HfV3Si4 (Pmm2)

This crystal was built from HfTi3Si4 (Pmm2; itself made from TiSi by substitution) by replacing Ti by V.

Method
The geometry is from PBE (420 eV cutoff) under symmetry constraints. Single-point runs followed with r2SCAN. Values from the machine-learned potential PET-OMAD-S follow a separate relaxation.

Computing times, on virtual CPUs of a shared Intel Xeon (Granite Rapids) server
Method | k-points | One run
PBE | 10×5×8 | 2.7 min on 1 CPU
r2SCAN | 10×5×8 | 3.3 min on 1 CPU
PET-OMAD-S | n/a | under 1 s on 1 CPU
One run is the wall time to compute the 8-atom cell from scratch, at fixed geometry with those k-points, plus any analysis of its bands, orbitals and charges, which differs between methods.

A machine-learned potential finds that this structure, once disturbed, distorts and gains at least 13 meV per atom. The density of states is a broadened average over interpolated bands, and can be 20% or more from the value at the Fermi level itself.

Structure
The crystal is orthorhombic (Pmm2). Its primitive cell in JSON:
{"lattice_angstrom": [[3.1642, 0.0, 0.0], [0.0, 7.8646, 0.0], [0.0, 0.0, 4.6447]], "species": ["Si", "Si", "Si", "Si", "V", "V", "V", "Hf"], "fractional": [[0.0, 0.7318, 0.627], [0.0, 0.2682, 0.627], [0.5, 0.2528, 0.095], [0.5, 0.7472, 0.095], [0.0, 0.5, 0.0002], [0.5, 0.5, 0.4798], [0.0, 0.0, 0.9861], [0.5, 0.0, 0.496]]}

Stability
At 0 K, PET-OMAD-S finds it unstable, with imaginary vibration in a supercell of 64 atoms (down to 47i cm⁻¹).

Properties
Formation energy (eV/atom): PBE gives −0.306, PET-OMAD-S gives −0.378
Volume per atom (Å³): PBE gives 14.45, PET-OMAD-S gives 14.03
Bulk modulus (GPa): PET-OMAD-S gives 156
Density of states at E_F (states/eV per atom): PBE gives 0.63, r2SCAN gives 0.55

It has no band gap in PBE, and the states at the Fermi level are mainly V d.